Relaxed structures from a DFT study of 2H-MoSe2 (P63/mmc) with Cl on 2.08% of the Se sites (6.7×10²⁰ cm⁻³); bulk layered crystal, periodic array of neutral dopants, at the undoped r2SCAN+rVV10 lattice

They can include metastable forms, forms that only their symmetry keeps from distorting, and reference structures, such as a clean host or a free molecule. Many lattices were held, and may come from another functional.

A doped cell (1 Cl, 24 Mo and 47 Se atoms, net moment 0.1 μB), relaxed in r2SCAN+rVV10 on the undoped crystal's lattice:
72
Lattice="9.916 -5.725 0 0 -11.45 0 0 0 -13.0926" pbc="T T T"
Se 6.611 -13.359 -11.478
Se 1.653 -10.496 -11.481
Se 4.958 -10.496 -11.478
Se 8.263 -10.496 -11.478
Se 0 -7.633 -11.481
Se 3.305 -7.634 -11.478
Se 6.611 -7.633 -11.478
Se 1.653 -4.771 -11.478
Se 4.958 -4.771 -11.478
Se 8.263 -4.771 -11.481
Se 0 -1.908 -11.478
Se 3.305 -1.908 -11.478
Mo 1.652 -12.403 -9.817
Mo 4.958 -12.404 -9.817
Mo 8.264 -12.405 -9.817
Mo 0 -9.542 -9.821
Mo 3.304 -9.542 -9.817
Mo 6.611 -9.542 -9.817
Mo 1.652 -6.68 -9.817
Mo 4.958 -6.679 -9.817
Mo 8.264 -6.678 -9.817
Mo 0 -3.816 -9.817
Mo 3.305 -3.817 -9.817
Mo 6.612 -3.817 -9.817
Se 8.266 -16.219 -8.156
Se 6.612 -13.359 -8.156
Se 1.65 -10.494 -8.156
Se 4.957 -10.496 -8.156
Se 8.263 -10.496 -8.156
Se 0 -7.636 -8.156
Se 3.304 -7.634 -8.156
Se 6.611 -7.633 -8.156
Se 1.653 -4.771 -8.156
Se 4.959 -4.771 -8.156
Se 0 -1.907 -8.156
Se 3.305 -1.908 -8.156
Se 1.655 -12.4 -4.938
Se 4.969 -12.411 -4.933
Se 8.268 -12.404 -4.938
Cl 0 -9.542 -4.865
Se 3.303 -9.546 -4.938
Se 6.611 -9.542 -4.936
Se 1.648 -6.679 -4.938
Se 4.947 -6.686 -4.933
Se 8.261 -6.675 -4.938
Se 0 -3.803 -4.933
Se 3.305 -3.817 -4.936
Se 6.613 -3.821 -4.938
Mo 3.304 -13.354 -3.278
Mo 6.627 -13.368 -3.271
Mo 1.666 -10.504 -3.267
Mo 4.954 -10.497 -3.278
Mo 8.267 -10.499 -3.278
Mo 0 -7.618 -3.267
Mo 3.289 -7.643 -3.271
Mo 6.612 -7.629 -3.278
Mo 1.65 -4.774 -3.278
Mo 4.962 -4.772 -3.278
Mo 8.25 -4.779 -3.267
Mo 0 -1.889 -3.271
Se 1.661 -12.396 -1.607
Se 4.964 -12.408 -1.616
Se 8.274 -12.401 -1.607
Se 3.302 -9.553 -1.607
Se 0 -9.542 -1.613
Se 6.611 -9.542 -1.616
Se 1.642 -6.676 -1.607
Se 4.952 -6.683 -1.616
Se 8.255 -6.671 -1.607
Se 0 -3.81 -1.616
Se 3.305 -3.817 -1.616
Se 6.614 -3.828 -1.607

A doped cell (1 Cl, 24 Mo and 47 Se atoms, net moment 1 μB), relaxed in r2SCAN+rVV10 on the undoped crystal's lattice:
72
Lattice="9.916 -5.725 0 0 -11.45 0 0 0 -13.0926" pbc="T T T"
Se 6.611 -13.363 -11.474
Se 1.653 -10.5 -11.477
Se 4.959 -10.5 -11.475
Se 8.264 -10.499 -11.475
Se 0 -7.637 -11.478
Se 3.306 -7.638 -11.475
Se 6.611 -7.638 -11.474
Se 1.652 -4.774 -11.475
Se 4.958 -4.775 -11.475
Se 8.263 -4.775 -11.477
Se 0 -1.912 -11.476
Se 3.306 -1.913 -11.475
Mo 4.958 -12.408 -9.814
Mo 8.265 -12.409 -9.815
Mo 0 -9.546 -9.818
Mo 3.305 -9.546 -9.815
Mo 6.611 -9.546 -9.815
Mo 1.652 -6.684 -9.816
Mo 4.958 -6.683 -9.814
Mo 8.264 -6.682 -9.815
Mo 0 -3.82 -9.815
Mo 3.305 -3.821 -9.815
Mo 6.611 -3.821 -9.815
Mo 1.652 -0.957 -9.815
Se 6.612 -13.363 -8.155
Se 1.651 -10.499 -8.156
Se 4.958 -10.5 -8.155
Se 8.264 -10.501 -8.154
Se 0 -7.64 -8.155
Se 3.304 -7.638 -8.155
Se 6.611 -7.638 -8.155
Se 1.652 -4.776 -8.154
Se 4.958 -4.775 -8.154
Se 8.265 -4.774 -8.155
Se 0 -1.912 -8.155
Se 3.305 -1.913 -8.155
Se 6.611 -15.258 -4.937
Se 1.655 -12.403 -4.941
Se 4.964 -12.401 -4.937
Se 8.279 -12.403 -4.918
Cl 0 -9.632 -4.943
Se 3.305 -9.532 -4.936
Se 6.613 -9.537 -4.935
Se 1.638 -6.678 -4.917
Se 4.952 -6.676 -4.937
Se 8.262 -6.677 -4.941
Se 0 -3.807 -4.921
Se 3.303 -3.812 -4.934
Mo 6.612 -13.357 -3.273
Mo 3.304 -13.348 -3.279
Mo 1.656 -10.499 -3.285
Mo 4.955 -10.49 -3.28
Mo 8.255 -10.485 -3.266
Mo 3.305 -7.632 -3.272
Mo 6.612 -7.623 -3.28
Mo 1.661 -4.76 -3.264
Mo 4.961 -4.765 -3.279
Mo 8.26 -4.773 -3.285
Mo 0 -1.885 -3.272
Mo 0 -7.568 -3.2
Se 6.619 -15.269 -1.62
Se 1.659 -12.382 -1.614
Se 4.957 -12.397 -1.616
Se 8.244 -12.377 -1.584
Se 0 -9.522 -1.625
Se 3.298 -9.544 -1.62
Se 6.601 -9.527 -1.613
Se 1.672 -6.652 -1.583
Se 4.96 -6.672 -1.616
Se 8.258 -6.656 -1.615
Se 0 -3.8 -1.611
Se 3.315 -3.802 -1.612
